Relaxed structures: Li2ZrN2

A uniaxial stress strained Li2ZrN2 along [11-20]. Positive strain is tensile. Indices refer to the conventional cell of the ordered crystal (P-3m1). The atoms and the rest of the lattice relaxed, so that the only stress is the imposed one.

Li2ZrN2 (P-3m1), relaxed in PBEsol (Quantum ESPRESSO):
{"group": "P-3m1", "cell": {"a": 3.258, "c": 5.42}, "sites": [["Li", "2d", "1/3", "2/3", 0.6175], ["N", "2d", "1/3", "2/3", 0.2224], ["Zr", "1a", 0, 0, 0]]}

Li2ZrN2 (P-3m1), -1% uniaxial strain along [11-20], relaxed in PBEsol (Quantum ESPRESSO):
{"group": "C2/m", "cell": {"a": 5.653, "b": 3.226, "c": 5.434, "beta": 90.11}, "sites": [["Li", "4i", 0.1662, 0.5, 0.6177], ["N", "4i", 0.1672, 0.5, 0.2227], ["Zr", "2a", 0, 0, 0]]}

Li2ZrN2 (P-3m1), +1% uniaxial strain along [11-20], relaxed in PBEsol (Quantum ESPRESSO):
{"group": "C2/m", "cell": {"a": 5.635, "b": 3.291, "c": 5.407, "beta": 90.12}, "sites": [["Li", "4i", 0.1671, 0.5, 0.3828], ["N", "4i", 0.1661, 0.5, 0.7779], ["Zr", "2a", 0, 0, 0]]}

Li2ZrN2 (P-3m1), +2% uniaxial strain along [11-20], relaxed in PBEsol (Quantum ESPRESSO):
{"group": "C2/m", "cell": {"a": 5.626, "b": 3.324, "c": 5.395, "beta": 90.25}, "sites": [["Li", "4i", 0.1675, 0.5, 0.383], ["N", "4i", 0.1656, 0.5, 0.7782], ["Zr", "2a", 0, 0, 0]]}

Li2ZrN2 (P-3m1), +2% uniaxial strain along [11-20], other dimensions held, relaxed in PBEsol (Quantum ESPRESSO):
{"group": "C2/m", "cell": {"a": 5.644, "b": 3.324, "c": 5.42, "beta": 90.0}, "sites": [["Li", "4i", 0.1671, 0.5, 0.3823], ["N", "4i", 0.1663, 0.5, 0.7789], ["Zr", "2a", 0, 0, 0]]}
